Relaxed structures: NbCo3Al2

In NbCo3Al2, every Al atom was replaced by Si or Ge. Each began in the structure of NbCo3Al2, and the atoms and the lattice relaxed within its symmetry.

NbCo3Al2 (P4/mmm), relaxed in PBEsol (VASP):
{"group": "P4/mmm", "cell": {"a": 2.775, "c": 9.375}, "sites": [["Al", "2g", 0, 0, 0.3443], ["Co", "1d", 0.5, 0.5, 0.5], ["Co", "2h", 0.5, 0.5, 0.1909], ["Nb", "1a", 0, 0, 0]]}

NbCo3Si2 (P4/mmm), spin-polarized, relaxed in PBEsol (VASP):
{"group": "P4/mmm", "cell": {"a": 2.732, "c": 9.133}, "sites": [["Co", "1d", 0.5, 0.5, 0.5], ["Co", "2h", 0.5, 0.5, 0.2096], ["Nb", "1a", 0, 0, 0], ["Si", "2g", 0, 0, 0.3457]]}

NbCo3Si2 (P4/mmm), held on the lattice of NbCo3Al2, spin-polarized, relaxed in PBEsol (VASP):
{"group": "P4/mmm", "cell": {"a": 2.775, "c": 9.375}, "sites": [["Co", "1d", 0.5, 0.5, 0.5], ["Co", "2h", 0.5, 0.5, 0.2115], ["Nb", "1a", 0, 0, 0], ["Si", "2g", 0, 0, 0.3453]]}
